Relaxed structures: SnCSi6

The amount of In in SnCSi6 was varied, by putting it in place of one Si atom (next to 4 Si) in cells of 32, 16 and 8 atoms. In each cell the atoms and the lattice relaxed.

In substituting for Si (next to 4 Si) in SnCSi6 (P-42m), 4.17% In, relaxed in PBE (VASP):
{"group": "I222", "cell": {"a": 10.565, "b": 10.618, "c": 11.01}, "sites": [["C", "8k", 0.2411, 0.0009, 0.2591], ["In", "2b", 0, 0.5, 0.5], ["Si", "2a", 0, 0, 0], ["Si", "2c", 0, 0, 0.5], ["Si", "2d", 0, 0.5, 0], ["Si", "8k", 0.0009, 0.2521, 0.7552], ["Si", "8k", 0.1261, 0.1096, 0.3601], ["Si", "8k", 0.1311, 0.1034, 0.8556], ["Si", "8k", 0.1362, 0.3944, 0.1408], ["Si", "8k", 0.1434, 0.3941, 0.6617], ["Sn", "8k", 0.2469, 0.2566, 0.4998]]}

In substituting for Si (next to 4 Si) in SnCSi6 (P-42m), 8.33% In, relaxed in PBE (VASP):
{"group": "F222", "cell": {"a": 10.481, "b": 10.667, "c": 11.275}, "sites": [["C", "8e", 0.2454, 0, 0], ["In", "4c", 0.25, 0.25, 0.25], ["Si", "4d", 0.25, 0.25, 0.75], ["Si", "8f", 0, 0.2476, 0.5], ["Si", "16k", 0.1426, 0.1196, 0.8917], ["Si", "16k", 0.1452, 0.1098, 0.4061], ["Sn", "8g", 0, 0, 0.2526]]}

In substituting for Si (next to 4 Si) in SnCSi6 (P-42m), 16.7% In, relaxed in PBE (VASP):
8
Lattice="0 0 5.2959 -5.1771 0 0 0 -5.9516 0" pbc="T T T"
Sn -2.589 -2.976 0
C 0 0 0
Si -1.104 -4.807 1.185
Si -4.073 -1.145 1.185
In 0 -2.976 2.648
Si -2.589 0 2.648
Si -4.073 -4.807 4.111
Si -1.104 -1.145 4.111
